Relaxed structures: NbRu2Al

The amount of Li in NbRu2Al was varied, by putting it in place of one Nb atom in cells of 32 and 16 atoms. In each cell the atoms and the lattice relaxed.

NbRu2Al (Fm-3m), relaxed in vdW-DF-cx (SIESTA):
{"group": "Fm-3m", "cell": {"a": 6.153}, "sites": [["Al", "4b", 0, 0, 0.5], ["Nb", "4a", 0, 0, 0], ["Ru", "8c", 0.25, 0.25, 0.25]]}

Li substituting for Nb in NbRu2Al (Fm-3m), 12.5% Li, relaxed in r2SCAN (our DFT code):
{"group": "Fm-3m", "cell": {"a": 12.258}, "sites": [["Al", "8c", 0.25, 0.25, 0.25], ["Al", "24e", 0, 0, 0.2465], ["Li", "4a", 0, 0, 0], ["Nb", "4b", 0, 0, 0.5], ["Nb", "24d", 0, 0.25, 0.25], ["Ru", "32f", 0.1243, 0.1243, 0.3757], ["Ru", "32f", 0.1253, 0.1253, 0.1253]]}

Li substituting for Nb in NbRu2Al (Fm-3m), 12.5% Li, relaxed in PBEsol (our DFT code):
{"group": "Fm-3m", "cell": {"a": 12.202}, "sites": [["Al", "8c", 0.25, 0.25, 0.25], ["Al", "24e", 0, 0, 0.2465], ["Li", "4a", 0, 0, 0], ["Nb", "4b", 0, 0, 0.5], ["Nb", "24d", 0, 0.25, 0.25], ["Ru", "32f", 0.1243, 0.1243, 0.3757], ["Ru", "32f", 0.1253, 0.1253, 0.1253]]}

Li substituting for Nb in NbRu2Al (Fm-3m), 12.5% Li, relaxed in r2SCAN+SOC (our DFT code):
{"group": "Fm-3m", "cell": {"a": 12.259}, "sites": [["Al", "8c", 0.25, 0.25, 0.25], ["Al", "24e", 0, 0, 0.2466], ["Li", "4a", 0, 0, 0], ["Nb", "4b", 0, 0, 0.5], ["Nb", "24d", 0, 0.25, 0.25], ["Ru", "32f", 0.1243, 0.1243, 0.3757], ["Ru", "32f", 0.1252, 0.1252, 0.1252]]}

Li substituting for Nb in NbRu2Al (Fm-3m), 12.5% Li, relaxed in HSE06 (our DFT code):
{"group": "Fm-3m", "cell": {"a": 12.202}, "sites": [["Al", "8c", 0.25, 0.25, 0.25], ["Al", "24e", 0, 0, 0.2465], ["Li", "4a", 0, 0, 0], ["Nb", "4b", 0, 0, 0.5], ["Nb", "24d", 0, 0.25, 0.25], ["Ru", "32f", 0.1243, 0.1243, 0.3757], ["Ru", "32f", 0.1254, 0.1254, 0.1254]]}

Li substituting for Nb in NbRu2Al (Fm-3m), 25% Li, relaxed in r2SCAN (our DFT code):
{"group": "Pm-3m", "cell": {"a": 6.095}, "sites": [["Al", "1b", 0.5, 0.5, 0.5], ["Al", "3d", 0, 0, 0.5], ["Li", "1a", 0, 0, 0], ["Nb", "3c", 0, 0.5, 0.5], ["Ru", "8g", 0.2476, 0.2476, 0.2476]]}

Li substituting for Nb in NbRu2Al (Fm-3m), 25% Li, relaxed in PBEsol (our DFT code):
{"group": "Pm-3m", "cell": {"a": 6.068}, "sites": [["Al", "1b", 0.5, 0.5, 0.5], ["Al", "3d", 0, 0, 0.5], ["Li", "1a", 0, 0, 0], ["Nb", "3c", 0, 0.5, 0.5], ["Ru", "8g", 0.2476, 0.2476, 0.2476]]}

Li substituting for Nb in NbRu2Al (Fm-3m), 25% Li, relaxed in BLYP (Quantum ESPRESSO):
{"group": "Pm-3m", "cell": {"a": 6.207}, "sites": [["Al", "1b", 0.5, 0.5, 0.5], ["Al", "3d", 0, 0, 0.5], ["Li", "1a", 0, 0, 0], ["Nb", "3c", 0, 0.5, 0.5], ["Ru", "8g", 0.2481, 0.2481, 0.2481]]}

Li substituting for Nb in NbRu2Al (Fm-3m), 25% Li, relaxed in r2SCAN+SOC (our DFT code):
{"group": "Pm-3m", "cell": {"a": 6.096}, "sites": [["Al", "1b", 0.5, 0.5, 0.5], ["Al", "3d", 0, 0, 0.5], ["Li", "1a", 0, 0, 0], ["Nb", "3c", 0, 0.5, 0.5], ["Ru", "8g", 0.2476, 0.2476, 0.2476]]}

Li substituting for Nb in NbRu2Al (Fm-3m), 25% Li, relaxed in HSE06 (our DFT code):
{"group": "Pm-3m", "cell": {"a": 6.068}, "sites": [["Al", "1b", 0.5, 0.5, 0.5], ["Al", "3d", 0, 0, 0.5], ["Li", "1a", 0, 0, 0], ["Nb", "3c", 0, 0.5, 0.5], ["Ru", "8g", 0.2476, 0.2476, 0.2476]]}

Li substituting for Nb in NbRu2Al (Fm-3m), 25% Li, relaxed in vdW-DF-cx (SIESTA):
{"group": "Pm-3m", "cell": {"a": 6.101}, "sites": [["Al", "1b", 0.5, 0.5, 0.5], ["Al", "3d", 0, 0, 0.5], ["Li", "1a", 0, 0, 0], ["Nb", "3c", 0, 0.5, 0.5], ["Ru", "8g", 0.2478, 0.2478, 0.2478]]}
